Relaxed structures: CoNi14Cu

One point defect at a time was put into CoNi14Cu: Ni vacancy (site 2 of 7); Cu-on-Ni antisite (site 6 of 7). The perfect cell has 48 atoms. Its lattice was held, and the atoms relaxed.

CoNi14Cu (Amm2), spin-polarized, relaxed in PBEsol:
{"group": "Amm2", "cell": {"a": 8.031, "b": 4.903, "c": 8.486}, "sites": [["Co", "2a", 0, 0, 0.0001], ["Cu", "2a", 0, 0, 0.5004], ["Ni", "2b", 0.5, 0, 0.3334], ["Ni", "2b", 0.5, 0, 0.8333], ["Ni", "4c", 0.2483, 0, 0.1663], ["Ni", "4c", 0.2515, 0, 0.6673], ["Ni", "4d", 0, 0.2495, 0.2502], ["Ni", "4e", 0.5, 0.2497, 0.0835], ["Ni", "8f", 0.25, 0.2485, 0.9167]]}

CoNi14Cu (Amm2), spin-polarized, relaxed in r2SCAN:
{"group": "Amm2", "cell": {"a": 8.068, "b": 4.943, "c": 8.514}, "sites": [["Co", "2a", 0, 0, 0.0018], ["Cu", "2a", 0, 0, 0.5006], ["Ni", "2b", 0.5, 0, 0.1654], ["Ni", "2b", 0.5, 0, 0.665], ["Ni", "4c", 0.2488, 0, 0.834], ["Ni", "4c", 0.251, 0, 0.3328], ["Ni", "4d", 0, 0.249, 0.7509], ["Ni", "4e", 0.5, 0.2495, 0.9149], ["Ni", "8f", 0.2501, 0.2495, 0.0833]]}

A neutral Ni vacancy (site 2 of 7) in CoNi14Cu (Amm2), 48-atom cell, spin-polarized, relaxed in PBEsol:
{"group": "Amm2", "cell": {"a": 8.031, "b": 14.709, "c": 8.486}, "sites": [["Co", "2a", 0, 0, 0.9981], ["Co", "4d", 0, 0.1657, 0.5011], ["Cu", "2a", 0, 0, 0.5002], ["Cu", "4d", 0, 0.167, 0.9997], ["Ni", "2b", 0.5, 0, 0.1664], ["Ni", "4c", 0.2515, 0, 0.8317], ["Ni", "4c", 0.2522, 0, 0.3334], ["Ni", "4d", 0, 0.0832, 0.7499], ["Ni", "4d", 0, 0.0834, 0.2495], ["Ni", "4d", 0, 0.2496, 0.2503], ["Ni", "4e", 0.5, 0.0824, 0.4184], ["Ni", "4e", 0.5, 0.0825, 0.9135], ["Ni", "4e", 0.5, 0.1648, 0.6667], ["Ni", "4e", 0.5, 0.1667, 0.1665], ["Ni", "4e", 0.5, 0.2499, 0.4163], ["Ni", "8f", 0.2485, 0.1664, 0.3344], ["Ni", "8f", 0.2503, 0.0827, 0.0826], ["Ni", "8f", 0.2504, 0.249, 0.5835], ["Ni", "8f", 0.2523, 0.1663, 0.8323], ["Ni", "8f", 0.2537, 0.0826, 0.5845]]}

A neutral Ni vacancy (site 2 of 7) in CoNi14Cu (Amm2), 48-atom cell, spin-polarized, relaxed in r2SCAN:
{"group": "Amm2", "cell": {"a": 8.068, "b": 14.828, "c": 8.514}, "sites": [["Co", "2a", 0, 0, 0.9996], ["Co", "4d", 0, 0.1657, 0.4965], ["Cu", "2a", 0, 0, 0.4989], ["Cu", "4d", 0, 0.1671, 0.9991], ["Ni", "2b", 0.5, 0, 0.8346], ["Ni", "4c", 0.2522, 0, 0.6666], ["Ni", "4c", 0.2525, 0, 0.1689], ["Ni", "4d", 0, 0.0829, 0.2489], ["Ni", "4d", 0, 0.0835, 0.7492], ["Ni", "4d", 0, 0.2495, 0.7481], ["Ni", "4e", 0.5, 0.0827, 0.5839], ["Ni", "4e", 0.5, 0.083, 0.0872], ["Ni", "4e", 0.5, 0.1651, 0.3343], ["Ni", "4e", 0.5, 0.1664, 0.8349], ["Ni", "4e", 0.5, 0.2499, 0.0858], ["Ni", "8f", 0.2491, 0.1665, 0.6652], ["Ni", "8f", 0.2505, 0.083, 0.9174], ["Ni", "8f", 0.2506, 0.2492, 0.417], ["Ni", "8f", 0.252, 0.1662, 0.1678], ["Ni", "8f", 0.2538, 0.0823, 0.4156]]}

A neutral Cu-on-Ni antisite (site 6 of 7) in CoNi14Cu (Amm2), 48-atom cell, spin-polarized, relaxed in PBEsol:
48
Lattice="8.0306 0 0 0 0 8.4855 0 -7.3544 4.2428" pbc="T T T"
Ni 4.015 -1.225 0.71
Ni 2.019 -2.45 1.422
Ni 6.012 -2.45 1.422
Ni 1.994 0 1.409
Ni 6.037 0 1.409
Ni 0 -3.676 2.125
Ni 0 -1.22 2.124
Ni 4.015 -4.899 2.839
Ni 4.015 -2.453 2.829
Ni 4.015 -0.007 2.82
Ni 2.007 -3.668 3.536
Ni 6.023 -3.668 3.536
Ni 2.009 -1.23 3.538
Ni 6.021 -1.23 3.538
Co 0 -7.354 4.241
Cu 0 -4.903 4.244
Co 0 -2.45 4.245
Cu 0 0.001 4.246
Ni 4.015 -6.131 4.951
Ni 4.015 -3.676 4.95
Ni 4.015 -1.241 4.951
Ni 2.019 -4.904 5.66
Ni 6.012 -4.904 5.66
Ni 1.994 -2.453 5.655
Ni 6.037 -2.453 5.655
Ni 2.012 -0.005 5.666
Ni 6.019 -0.005 5.666
Ni 0 -6.131 6.364
Ni 0 -3.675 6.366
Ni 0 -1.229 6.367
Ni 4.015 -4.898 7.061
Ni 4.015 -2.452 7.071
Ni 4.015 -0.007 7.081
Ni 1.999 -6.122 7.77
Ni 6.031 -6.122 7.77
Ni 2.009 -3.688 7.78
Ni 6.021 -3.688 7.78
Ni 2.007 -1.221 7.779
Ni 6.023 -1.221 7.779
Co 0 -4.901 8.486
Cu 0 -2.452 8.489
Cu 4.015 -6.126 9.193
Ni 4.015 -3.666 9.193
Ni 1.986 -4.897 9.901
Ni 6.044 -4.897 9.901
Ni 0 -6.125 10.608
Ni 2.01 -6.137 12.019
Ni 6.021 -6.137 12.019

A neutral Cu-on-Ni antisite (site 6 of 7) in CoNi14Cu (Amm2), 48-atom cell, spin-polarized, relaxed in r2SCAN:
48
Lattice="8.0683 0 0 0 0 8.5137 0 -7.4139 4.2568" pbc="T T T"
Ni 4.034 -1.234 0.727
Ni 2.024 -2.469 1.426
Ni 6.044 -2.469 1.426
Ni 0 -1.228 2.122
Ni 4.034 -2.474 2.847
Ni 4.034 -0.011 2.84
Ni 4.034 -4.938 2.866
Ni 2.016 -3.702 3.548
Ni 6.053 -3.702 3.548
Ni 2.02 -1.235 3.55
Ni 6.049 -1.235 3.55
Co 0 -2.469 4.246
Cu 0 -4.943 4.25
Cu 0 0 4.254
Ni 4.034 -6.182 4.977
Ni 4.034 -3.705 4.978
Ni 4.034 -1.259 4.978
Ni 2.007 -7.412 5.668
Ni 6.062 -7.412 5.668
Ni 2.025 -4.944 5.678
Ni 6.044 -4.944 5.678
Ni 2.007 -2.471 5.673
Ni 6.061 -2.471 5.673
Ni 2.018 -0.004 5.684
Ni 6.05 -0.004 5.684
Ni 0 -6.184 6.379
Ni 0 -3.702 6.378
Ni 0 -1.241 6.381
Ni 4.034 -4.933 7.092
Ni 4.034 -2.471 7.107
Ni 4.034 -0.007 7.118
Ni 2.009 -6.177 7.795
Ni 6.059 -6.177 7.795
Ni 2.019 -3.713 7.806
Ni 6.049 -3.713 7.806
Ni 2.017 -1.236 7.804
Ni 6.051 -1.236 7.804
Co 0 -4.942 8.499
Cu 0 -2.473 8.511
Co 0 0 8.496
Cu 4.034 -6.176 9.234
Ni 4.034 -3.69 9.234
Ni 2 -4.937 9.933
Ni 6.069 -4.937 9.933
Ni 0 -6.172 10.632
Ni 0 -3.708 10.638
Ni 2.019 -6.181 12.058
Ni 6.049 -6.181 12.058
